Relaxed structures: TaNbO5

A uniaxial stress strained TaNbO5 along [001]. Positive strain is tensile. Indices refer to the conventional cell of the ordered crystal (Pm). The atoms and the rest of the lattice relaxed, so that the only stress is the imposed one.

TaNbO5 (Pm), relaxed in LDA (GPAW) (doubtful):
{"group": "Pm", "cell": {"a": 3.798, "b": 3.807, "c": 6.714, "beta": 106.33}, "sites": [["Nb", "1a", 0.6304, 0, 0.7851], ["O", "1a", 0.188, 0, 0.8706], ["O", "1a", 0.4687, 0, 0.5003], ["O", "1a", 0.816, 0, 0.1298], ["O", "1b", 0.3771, 0.5, 0.2093], ["O", "1b", 0.6769, 0.5, 0.8027], ["Ta", "1a", 0.3429, 0, 0.2024]]}

TaNbO5 (Pm), -2% uniaxial strain along [001], relaxed in LDA (GPAW) (doubtful):
{"group": "Pm", "cell": {"a": 3.807, "b": 3.802, "c": 6.579, "beta": 103.19}, "sites": [["Nb", "1a", 0.6522, 0, 0.7853], ["O", "1a", 0.2025, 0, 0.8705], ["O", "1a", 0.501, 0, 0.5002], ["O", "1a", 0.7994, 0, 0.1297], ["O", "1b", 0.305, 0.5, 0.2116], ["O", "1b", 0.7019, 0.5, 0.8009], ["Ta", "1a", 0.338, 0, 0.2018]]}

TaNbO5 (Pm), -1% uniaxial strain along [001], relaxed in LDA (GPAW) (doubtful):
{"group": "Pm", "cell": {"a": 3.799, "b": 3.809, "c": 6.646, "beta": 104.48}, "sites": [["Nb", "1a", 0.6449, 0, 0.785], ["O", "1a", 0.1963, 0, 0.8704], ["O", "1a", 0.4985, 0, 0.5003], ["O", "1a", 0.8056, 0, 0.13], ["O", "1b", 0.3221, 0.5, 0.2098], ["O", "1b", 0.6879, 0.5, 0.8027], ["Ta", "1a", 0.3446, 0, 0.2019]]}

TaNbO5 (Pm), +1% uniaxial strain along [001], relaxed in LDA (GPAW) (doubtful):
{"group": "Pm", "cell": {"a": 3.789, "b": 3.804, "c": 6.709, "beta": 105.26}, "sites": [["Nb", "1a", 0.1597, 0, 0.7837], ["O", "1a", 0.0315, 0, 0.4996], ["O", "1a", 0.3084, 0, 0.1281], ["O", "1a", 0.6875, 0, 0.871], ["O", "1b", 0.1371, 0.5, 0.8029], ["O", "1b", 0.8217, 0.5, 0.2122], ["Ta", "1a", 0.8539, 0, 0.2026]]}

TaNbO5 (Pm), +2% uniaxial strain along [001], relaxed in LDA (GPAW) (doubtful):
{"group": "Pm", "cell": {"a": 3.79, "b": 3.802, "c": 6.649, "beta": 103.36}, "sites": [["Nb", "1a", 0.1485, 0, 0.7834], ["O", "1a", 0.3008, 0, 0.1282], ["O", "1a", 0.7013, 0, 0.872], ["O", "1a", 0.9999, 0, 0.5001], ["O", "1b", 0.1976, 0.5, 0.7999], ["O", "1b", 0.8108, 0.5, 0.2137], ["Ta", "1a", 0.841, 0, 0.2027]]}

TaNbO5 (Pm), +2% uniaxial strain along [001], other dimensions held, relaxed in LDA (GPAW) (doubtful):
{"group": "Pm", "cell": {"a": 3.802, "b": 3.807, "c": 6.818, "beta": 105.69}, "sites": [["Nb", "1a", 0.1573, 0, 0.7818], ["O", "1a", 0.0295, 0, 0.5001], ["O", "1a", 0.3102, 0, 0.1281], ["O", "1a", 0.6851, 0, 0.8728], ["O", "1b", 0.1304, 0.5, 0.801], ["O", "1b", 0.8291, 0.5, 0.2133], ["Ta", "1a", 0.8584, 0, 0.203]]}
